Trigonal Ca2Mg3Ag from first principles

Ca2Mg3Ag was derived from Ca2Mg3Pd (R-3m) by replacing Pd by Ag.

The geometry is from r2SCAN (our DFT code, 500 eV cutoff) under symmetry constraints. Values from PBEsol (our DFT code) follow a separate relaxation.

Computing times, on virtual CPUs of a shared AMD EPYC server
Method | k-points | One run
r2SCAN (our DFT code) | 7×7×7 | 36 s on 1 CPU
PBEsol (our DFT code) | 7×7×7 | 17 s on 1 CPU
r2SCAN+SOC (VASP) | 7×7×7 | not given
One run is the wall time to compute the 6-atom cell from scratch, at fixed geometry with those k-points, plus any analysis of its bands, orbitals and charges, which differs between methods.

The plasma energy is the unscreened one, from the bands' slopes on the Fermi surface, which was sampled on a fine grid of its own, and not on the k-mesh. It is not the plasmon's energy, which is shifted by transitions between bands. Among metals that have been measured, Drude fits to optical data mostly come within 10% of such values for simple and noble metals. They are up to about 40% lower for transition metals and their compounds, and lower still for strongly correlated ones. The mean over directions is a root mean square. The resistivity is only the part that phonons cause in a perfect, ordered crystal, by the Boltzmann equation with harmonic phonons and no thermal expansion. In tests, half of 74 compounds measured 1.1 to 2 times r2SCAN's value, or 1.2 to 2.1 times PBEsol's, in part from their defects. A quarter measured more, carbides often several times as much, and a few about a third less than was computed. The mean over directions is the inverse of the mean conductivity, and is near a polycrystal's value.

The crystal is trigonal (R-3m). Its primitive cell in POSCAR format:
Ca2Mg3Ag
1.0
3.0323 1.7507 4.9052
-3.0323 1.7507 4.9052
0 -3.5014 4.9052
Mg Ca Ag
3 2 1
Direct
0 0 0.5
0.5 0 0
0 0.5 0
0.3737 0.3737 0.3737
0.6263 0.6263 0.6263
0 0 0

Property | r2SCAN | PBEsol
Formation energy (eV/atom) | −0.169 | −0.178
Volume per atom (Å³) | 26.04 | 25.31
Resistivity from phonons at 300 K (mean over directions), in μΩ cm | 8.7 | 9.9
Drude plasma energy (mean over directions), in eV | 5.52 | 5.16

It has no band gap in r2SCAN.

At 0 K, r2SCAN finds no imaginary vibration in a supercell of 48 atoms.